Relaxed structures from a DFT study of interstitial B in ZrO2 (P42/nmc)

They can include metastable forms and reference structures, such as a clean host or a free molecule. Learned potentials proposed many of the starting structures, and made any amorphous part.

A periodic cell (BO40Zr20, charge +1), relaxed in DD-RSH-CAM:
61
Lattice="3.6008 7.2017 -5.2272 3.6008 7.2017 5.2272 7.2017 -3.6008 -5.2272" pbc="T T T"
O 9.769 2.602 -8.069
O 8.031 4.529 -7.634
Zr 6.231 4.504 -6.576
Zr 9.788 4.519 -6.518
O 10.296 6.244 -5.649
O 6.415 6.284 -5.586
O 6.278 2.74 -5.542
O 9.931 2.712 -5.484
O 13.669 10.092 -5.449
O 8.109 1.011 -4.989
O 4.487 4.552 -4.958
O 8.166 4.58 -4.99
O 8.781 8.036 -4.932
O 11.864 8.201 -4.944
O 4.855 8.195 -4.687
B 6.147 8.753 -4.372
Zr 4.466 2.688 -3.988
Zr 8.076 2.844 -3.955
Zr 7.893 6.504 -3.952
Zr 8.226 9.771 -4.003
Zr 11.669 10 -3.994
Zr 7.852 -0.643 -3.911
Zr 11.614 6.325 -3.927
Zr 4.37 6.283 -3.791
O 6.154 9.591 -3.194
O 2.704 2.676 -2.978
O 9.782 6.25 -2.956
O 6.187 -0.859 -2.892
O 6.274 2.63 -2.946
O 9.852 2.759 -2.853
O 9.946 9.841 -2.893
O 6.204 6.308 -2.845
O 8.19 0.81 -2.367
O 4.441 4.522 -2.377
O 7.976 4.47 -2.405
O 8.065 8.11 -2.352
O 8.029 11.628 -2.376
O 4.475 0.87 -2.348
O 11.655 7.924 -2.31
O 4.371 7.926 -2.203
Zr 2.654 0.822 -1.481
Zr 6.347 0.901 -1.357
Zr 9.746 4.605 -1.444
Zr 9.863 8.128 -1.355
Zr 2.64 4.507 -1.336
Zr 6.215 4.529 -1.341
Zr 6.187 8.078 -1.274
Zr 6.329 11.858 -1.198
O 6.382 9.939 -0.462
O 2.732 2.605 -0.309
O 6.408 2.79 -0.315
O 6.314 6.253 -0.264
O 10.013 6.323 -0.293
O 4.459 4.446 0.227
O 8.173 4.571 0.213
O 8.107 8.081 0.253
O 4.703 8.057 0.419
Zr 4.4 6.227 1.251
Zr 7.973 6.32 1.292
O 6.196 6.303 2.32
O 4.423 8.191 2.988

A periodic cell (BO40Zr20, net moment 1 μB), relaxed in DD-RSH-CAM:
61
Lattice="3.6008 7.2017 -5.2272 3.6008 7.2017 5.2272 7.2017 -3.6008 -5.2272" pbc="T T T"
O 9.985 2.637 -8.158
O 8.166 4.599 -7.487
Zr 6.376 4.553 -6.495
Zr 9.932 4.602 -6.5
O 13.206 9.914 -5.609
O 6.202 2.778 -5.483
O 9.91 2.756 -5.529
O 6.305 6.338 -5.473
O 9.729 6.415 -5.48
O 8.017 0.993 -4.986
O 11.735 8.026 -5.007
O 8.052 4.517 -4.886
O 4.436 4.645 -4.897
O 7.703 8.322 -4.758
Zr 8.077 -0.925 -4.107
Zr 4.521 2.796 -3.969
Zr 11.854 9.852 -3.974
Zr 8.151 2.734 -3.887
Zr 8.034 6.342 -3.866
Zr 11.641 6.319 -3.881
Zr 4.732 6.532 -3.88
B 6.523 8.396 -3.941
Zr 8.44 10.093 -3.835
O 6.453 9.642 -3.23
O 6.352 -0.89 -2.897
O 6.351 2.5 -2.911
O 9.965 2.614 -2.928
O 9.86 6.183 -2.887
O 10.099 9.952 -2.801
O 6.335 5.935 -2.722
O 8.264 0.719 -2.411
O 11.719 8.06 -2.402
O 8.083 4.292 -2.266
O 4.518 8.081 -2.313
O 8.238 8.061 -2.285
O 8.158 11.571 -2.308
O 4.526 0.78 -2.195
O 4.491 4.196 -2.235
Zr 6.468 0.87 -1.458
Zr 2.686 0.943 -1.397
Zr 2.714 4.586 -1.356
Zr 9.884 4.543 -1.347
Zr 6.392 8.077 -1.335
Zr 6.37 11.78 -1.265
Zr 6.304 4.481 -1.22
Zr 9.975 8.172 -1.22
O 2.302 2.765 -0.557
O 6.457 9.903 -0.485
O 9.852 6.354 -0.284
O 6.244 2.58 -0.214
O 6.23 6.342 -0.232
O 0.466 0.852 0.196
O 4.433 8.199 0.244
O 4.501 4.527 0.299
O 7.959 4.523 0.363
O 8.103 8.104 0.351
Zr 4.525 6.419 1.261
Zr 8.107 6.331 1.371
O 6.29 9.723 2.144
O 6.271 6.287 2.362
O 4.47 8.042 2.831

A periodic cell (BO40Zr20, charge -1), relaxed in DD-RSH-CAM:
61
Lattice="3.6008 7.2017 -5.2272 3.6008 7.2017 5.2272 7.2017 -3.6008 -5.2272" pbc="T T T"
O 9.973 2.578 -8.186
O 8.193 4.645 -7.461
Zr 6.403 4.577 -6.498
Zr 9.955 4.65 -6.479
O 9.917 2.778 -5.556
O 13.147 9.866 -5.648
O 6.196 2.812 -5.483
O 6.276 6.368 -5.472
O 9.696 6.451 -5.471
O 8.039 1.026 -4.998
O 11.735 7.977 -5.007
O 7.474 -2.786 -4.94
O 8.027 4.543 -4.862
O 4.426 4.657 -4.882
O 7.672 8.372 -4.808
Zr 8.141 -0.99 -4.146
Zr 4.507 2.805 -3.98
B 6.462 8.385 -3.97
Zr 11.85 9.817 -4.011
Zr 8.149 2.756 -3.874
Zr 8.003 6.45 -3.899
Zr 4.749 6.548 -3.882
Zr 11.601 6.306 -3.831
Zr 8.449 10.091 -3.817
O 6.472 9.635 -3.188
O 6.328 2.442 -2.951
O 9.988 2.627 -2.952
O 6.388 -0.894 -2.876
O 9.819 6.083 -2.895
O 10.126 10.013 -2.797
O 6.361 5.874 -2.723
O 8.286 0.737 -2.419
O 11.681 8.053 -2.415
O 4.539 8.051 -2.301
O 8.328 8.061 -2.337
O 8.167 11.568 -2.293
O 4.537 0.757 -2.205
O 8.05 4.15 -2.196
O 4.481 4.154 -2.206
Zr 6.49 0.875 -1.49
Zr 2.714 0.984 -1.373
Zr 2.692 4.627 -1.379
Zr 6.466 8.081 -1.441
Zr 9.847 4.523 -1.347
Zr 6.379 11.752 -1.277
Zr 6.29 4.501 -1.187
Zr 9.99 8.197 -1.147
O 2.264 2.812 -0.597
O 6.506 9.88 -0.499
O 9.85 6.368 -0.295
O 6.261 2.564 -0.201
O 6.226 6.383 -0.245
O 4.539 4.539 0.32
O 8.162 8.108 0.332
O 4.372 8.223 0.278
O 7.951 4.531 0.378
Zr 4.551 6.445 1.269
Zr 8.15 6.34 1.382
O 6.28 9.704 2.132
O 6.291 6.275 2.353
O 4.481 8.026 2.888

A periodic cell (BO40Zr20, charge +2, net moment 1 μB), relaxed in DD-RSH-CAM:
61
Lattice="3.6008 7.2017 -5.2272 3.6008 7.2017 5.2272 7.2017 -3.6008 -5.2272" pbc="T T T"
O 9.796 2.647 -8.034
O 8.075 4.499 -7.633
Zr 6.247 4.445 -6.554
Zr 9.828 4.508 -6.514
O 6.566 6.181 -5.716
O 9.952 2.669 -5.455
O 9.8 6.391 -5.462
O 6.276 2.673 -5.442
O 13.677 10.082 -5.421
O 8.1 0.856 -5.048
O 8.184 4.378 -4.987
O 4.498 4.536 -4.962
O 11.76 8.205 -5.038
O 5.164 8.051 -4.775
O 7.623 8.085 -4.678
Zr 8.128 2.574 -4.021
Zr 8.187 6.146 -3.993
Zr 11.75 6.389 -3.953
Zr 7.942 -0.964 -3.895
Zr 4.592 2.677 -3.892
B 6.365 8.065 -3.938
Zr 8.157 10.03 -3.95
Zr 4.332 6.302 -3.828
Zr 11.646 9.91 -3.841
O 6.315 6.829 -3.162
O 6.311 9.297 -3.147
O 2.73 2.753 -2.999
O 9.943 6.221 -2.909
O 6.185 -0.803 -2.817
O 6.425 2.66 -2.821
O 9.816 2.794 -2.818
O 9.9 9.934 -2.844
O 8.265 0.746 -2.435
O 4.589 4.635 -2.38
O 7.932 4.739 -2.401
O 11.671 8.06 -2.415
O 7.978 11.595 -2.386
O 4.567 1.052 -2.241
O 4.379 8.057 -2.242
O 8.2 8.074 -2.152
Zr 6.456 0.858 -1.455
Zr 9.755 4.565 -1.465
Zr 2.755 0.88 -1.403
Zr 2.685 4.501 -1.344
Zr 9.934 8.059 -1.28
Zr 6.241 4.376 -1.184
Zr 6.343 8.111 -1.235
Zr 6.348 11.865 -1.164
O 2.9 2.786 -0.434
O 6.339 6.273 -0.399
O 6.271 9.974 -0.4
O 6.103 2.551 -0.197
O 9.918 6.214 -0.242
O 7.992 4.395 0.191
O 4.607 4.58 0.289
O 4.503 8.159 0.336
O 8.041 8.083 0.396
Zr 8.046 6.209 1.259
Zr 4.431 6.397 1.31
O 6.263 6.334 2.23
O 4.477 8.083 2.998
